Relaxed structures: Ta3Nb2C5

One point defect at a time was put into Ta3Nb2C5: Nb vacancy; N interstitial. The perfect cell has 30 atoms. Its lattice was held, and the atoms relaxed.

A neutral N interstitial in Ta3Nb2C5 (C2/m), 30-atom cell, relaxed in PBEsol (VASP):
31
Lattice="-4.712 5.2172 0.0001 4.712 5.2172 0.0001 0 -3.7956 -6.7016" pbc="T T T"
C 0.051 -3.681 -6.681
C -1.489 1.485 -6.695
C 1.59 1.485 -6.695
Ta -3.054 2.888 -6.044
Ta 3.155 2.888 -6.044
Ta 0.051 2.754 -5.905
C 0.051 -0.917 -5.397
C -1.574 4.296 -5.317
C 1.675 4.296 -5.317
Nb 0.051 5.736 -4.65
Nb -1.54 0.496 -4.631
Nb 1.642 0.496 -4.631
C -3.076 1.95 -4.06
C 3.178 1.95 -4.06
C 0.051 1.927 -3.979
Ta 0.051 -1.879 -3.466
Ta -1.525 3.35 -3.335
Ta 1.627 3.35 -3.335
C -3.119 4.724 -2.678
C 0.051 4.725 -2.689
C 3.22 4.724 -2.678
Nb -1.53 6.14 -2.128
Nb 1.632 6.14 -2.128
Nb 0.051 0.979 -1.988
C 0.051 7.497 -1.582
C -1.53 2.408 -1.339
C 1.631 2.408 -1.339
Ta -2.944 3.932 -0.682
Ta 0.051 3.854 -0.657
Ta 3.045 3.932 -0.682
N 0.051 8.144 -0.426
